Tetragonal La4AgPdNi6As8 from first principles

La4AgPdNi6As8 was modelled from La2PdNi3As4 (P-4m2) by replacing 50% of the Pd by Ag in an ordered pattern.

The geometry is from r2SCAN (VASP, 450 eV cutoff) under symmetry constraints. Values from PBEsol (VASP) and the machine-learned potential MACE-MPA-0 follow a separate relaxation.

Computing times, on virtual CPUs of a shared Intel Xeon server
Method | k-points | One run
r2SCAN (VASP) | 6×6×6 | not given
PBEsol (VASP) | 6×6×6 | not given
TM (VASP) | 6×6×6 | not given
MACE-MPA-0 | n/a | under 1 s on 1 CPU
PBEsol+DMFT (w2dynamics) | 6×6×6 | 21 min on 16 CPUs
One run is the wall time to compute the 20-atom cell from scratch, at fixed geometry with those k-points, plus any analysis of its bands, orbitals and charges, which differs between methods. DMFT's k-points and times are for primitive cells, which can have fewer atoms, and one run covers its bands and all the iterations of its loop.

The properties listed below are for a state with no moment on Ni. The density of states is a broadened average over interpolated bands, and can be 20% or more from the value at the Fermi level itself. A review of the runs doubts the density of states, as the average over energy may be far from the value at the Fermi level itself, and can even change the other way.

Formation energy (eV/atom): r2SCAN gives −0.916, PBEsol gives −0.885, MACE-MPA-0 gives −0.834
Volume per atom (Å³): r2SCAN gives 17.85, PBEsol gives 17.34, MACE-MPA-0 gives 18.12
Bulk modulus (GPa): MACE-MPA-0 gives 99
Density of states within 0.4 eV of E_F (states/eV per atom): r2SCAN gives 0.45, PBEsol gives 0.45

It has no band gap in r2SCAN. Dynamical mean-field theory (PBEsol+DMFT in w2dynamics; U = 8.5 eV and J = 0.93 eV on Ni d; U = 5.1 eV and J = 0.7 eV on Pd d; a static U of 2 eV on As p; no 4f states) describes the paramagnet at 600 K. Such results depend on U and J, and some true Mott insulators stay metals. The paramagnet is a Fermi liquid. It has a mass enhancement of 1.3 and no large unscreened d moment.

At 0 K, MACE-MPA-0 finds no imaginary vibration in a supercell of 80 atoms.

The crystal is tetragonal (I-42m). Its primitive cell in POSCAR format:
La4AgPdNi6As8
1.0
-4.3183 4.3183 0
-4.3183 -4.3183 0
4.3183 0 9.5738
Ni As Ag Pd La
6 8 1 1 4
Direct
0 0 0
0.5 0.5 0
0.5541 0.0541 0.6085
0.0544 0.5544 0.6085
0.9456 0.9459 0.3916
0.4459 0.4456 0.3916
0.2497 0.7497 0.4995
0.7503 0.2503 0.5005
0.25 0.25 0.5
0.75 0.75 0.5
0.6753 0.1753 0.8585
0.1832 0.6832 0.8585
0.8168 0.8247 0.1415
0.3247 0.3168 0.1415
0 0.5 0
0.5 0 0
0.3786 0.8786 0.2548
0.8762 0.3762 0.2548
0.1238 0.1214 0.7452
0.6214 0.6238 0.7452